Computed properties of Be2Zn2Se3Te (Pmm2)

Be2Zn2Se3Te was derived from Mg2Cd2Se3Te (Pmm2; itself made from CdSe by substitution) by replacing Mg by Be, then replacing Cd by Zn.

Method
We optimised the atoms and lattice with plane-wave PBE in VASP, keeping the symmetry. We then ran the hybrid PBE0@PBE (GPAW) on the result. For comparison we relaxed it with the machine-learned potential SevenNet-l3i5 and r2SCAN+D3(BJ) (GPAW).

Computing times, on virtual CPUs of a shared server
Method | k-points | One run
PBE (VASP) | 6×3×4 | not given
r2SCAN+D3(BJ) (GPAW) | 6×3×4 | 3.8 min on 2 CPUs
PBE0@PBE (GPAW) | 3×2×2 | 52 s on 2 CPUs
SevenNet-l3i5 | n/a | under 1 s on 1 CPU
One run is the wall time to compute the 8-atom cell from scratch, at fixed geometry with those k-points, plus any analysis of its bands, orbitals and charges, which differs between methods.

Spin-orbit coupling is left out of the properties listed below, though the crystal holds Te.

Structure
The crystal is orthorhombic (Pmm2). Its primitive cell in extended XYZ format, in Å:
8
Lattice="3.9219 0 0 0 -7.8814 0 0 0 -5.6182" pbc="T T T"
Be 1.961 -1.853 -2.759
Be 1.961 -6.029 -2.759
Se 1.961 0 -4.049
Se 0 -1.897 -1.547
Se 0 -5.985 -1.547
Zn 0 0 -5.564
Zn 0 -3.941 -0.17
Te 1.961 -3.941 -4.077

Be has 3 Se at 2.26 to 2.31 and 1 Te at 2.47 Å.

Properties
Band gap (eV): PBE gives 1.50, PBE0@PBE gives 3.10, r2SCAN+D3(BJ) gives 2.11
Formation energy (eV/atom): PBE gives −0.620, SevenNet-l3i5 gives −0.650, r2SCAN+D3(BJ) gives −0.743
Volume per atom (Å³): PBE gives 21.71, SevenNet-l3i5 gives 21.95, r2SCAN+D3(BJ) gives 20.83
Mean static permittivity: PBE gives 9.8
Bulk modulus (GPa): PBE gives 61, SevenNet-l3i5 gives 60
Harmonic-mean electron mass (m_e): PBE gives 0.179, r2SCAN+D3(BJ) gives 0.304
Long-wavelength refractive index: PBE gives 2.66

In PBE the gap is nearly direct; the valence edge is mainly Te p; the conduction edge is mainly Se s and Zn s.

Stability
At 0 K, PBE finds no imaginary vibration at the zone centre.